Relaxed structures: Pt5ZnAs

One point defect at a time was put into Pt5ZnAs: Zn-on-As antisite; Pt interstitial; B interstitial. The perfect cell has 28 atoms. Its lattice was held, and the atoms relaxed.

A neutral Zn-on-As antisite in Pt5ZnAs (P4/mmm), 28-atom cell, relaxed in r2SCAN:
{"group": "I4/mmm", "cell": {"a": 7.844, "c": 14.256}, "sites": [["As", "2b", 0, 0, 0.5], ["As", "4c", 0, 0.5, 0], ["Pt", "4d", 0, 0.5, 0.25], ["Pt", "4e", 0, 0, 0.249], ["Pt", "16n", 0, 0.2495, 0.3871], ["Pt", "16n", 0, 0.2502, 0.113], ["Zn", "2a", 0, 0, 0], ["Zn", "8f", 0.25, 0.25, 0.25]]}

A neutral Zn-on-As antisite in Pt5ZnAs (P4/mmm), 28-atom cell, relaxed in PBEsol:
{"group": "I4/mmm", "cell": {"a": 7.814, "c": 14.149}, "sites": [["As", "2b", 0, 0, 0.5], ["As", "4c", 0, 0.5, 0], ["Pt", "4d", 0, 0.5, 0.25], ["Pt", "4e", 0, 0, 0.2491], ["Pt", "16n", 0, 0.2495, 0.3872], ["Pt", "16n", 0, 0.2503, 0.113], ["Zn", "2a", 0, 0, 0], ["Zn", "8f", 0.25, 0.25, 0.25]]}

A neutral Pt interstitial in Pt5ZnAs (P4/mmm), 28-atom cell, relaxed in r2SCAN:
{"group": "Imm2", "cell": {"a": 7.844, "b": 14.256, "c": 7.844}, "sites": [["As", "4c", 0.2266, 0.5, 0.7498], ["As", "4c", 0.2462, 0, 0.7654], ["Pt", "2a", 0, 0, 0.5577], ["Pt", "4d", 0, 0.1006, 0.2557], ["Pt", "4d", 0, 0.1433, 0.77], ["Pt", "4d", 0, 0.3766, 0.7509], ["Pt", "4d", 0, 0.3963, 0.2594], ["Pt", "8e", 0.2259, 0.2475, 0.2546], ["Pt", "8e", 0.2415, 0.3832, 0.0036], ["Pt", "8e", 0.2482, 0.1129, 0.0054], ["Zn", "4d", 0, 0.2515, 0.5009], ["Zn", "4d", 0, 0.2544, 0.0169]]}

A neutral Pt interstitial in Pt5ZnAs (P4/mmm), 28-atom cell, relaxed in PBEsol:
{"group": "Imm2", "cell": {"a": 7.814, "b": 14.149, "c": 7.814}, "sites": [["As", "4c", 0.2241, 0.5, 0.7506], ["As", "4c", 0.242, 0, 0.766], ["Pt", "2a", 0, 0, 0.5454], ["Pt", "4d", 0, 0.1011, 0.2538], ["Pt", "4d", 0, 0.1385, 0.7699], ["Pt", "4d", 0, 0.3743, 0.7514], ["Pt", "4d", 0, 0.3972, 0.2602], ["Pt", "8e", 0.2265, 0.2487, 0.2557], ["Pt", "8e", 0.2402, 0.3834, 0.0039], ["Pt", "8e", 0.2499, 0.1135, 0.0067], ["Zn", "4d", 0, 0.2494, 0.5016], ["Zn", "4d", 0, 0.2526, 0.0162]]}

A neutral B interstitial in Pt5ZnAs (P4/mmm), 28-atom cell, relaxed in r2SCAN:
{"group": "Immm", "cell": {"a": 7.844, "b": 7.844, "c": 14.256}, "sites": [["As", "8l", 0, 0.2452, 0.2505], ["B", "2d", 0, 0.5, 0], ["Pt", "4g", 0, 0.2436, 0], ["Pt", "4h", 0, 0.2625, 0.5], ["Pt", "4i", 0, 0, 0.1381], ["Pt", "4i", 0, 0, 0.3605], ["Pt", "4j", 0, 0.5, 0.1436], ["Pt", "4j", 0, 0.5, 0.3557], ["Pt", "16o", 0.2494, 0.252, 0.3606], ["Zn", "4e", 0.2459, 0.5, 0.5], ["Zn", "4f", 0.212, 0, 0.5]]}

A neutral B interstitial in Pt5ZnAs (P4/mmm), 28-atom cell, relaxed in PBEsol:
{"group": "Immm", "cell": {"a": 7.814, "b": 7.814, "c": 14.149}, "sites": [["As", "8l", 0, 0.245, 0.2506], ["B", "2d", 0, 0.5, 0], ["Pt", "4g", 0, 0.2427, 0], ["Pt", "4h", 0, 0.2618, 0.5], ["Pt", "4i", 0, 0, 0.1386], ["Pt", "4i", 0, 0, 0.3609], ["Pt", "4j", 0, 0.5, 0.1443], ["Pt", "4j", 0, 0.5, 0.356], ["Pt", "16o", 0.2495, 0.2517, 0.3606], ["Zn", "4e", 0.2458, 0.5, 0.5], ["Zn", "4f", 0.2149, 0, 0.5]]}
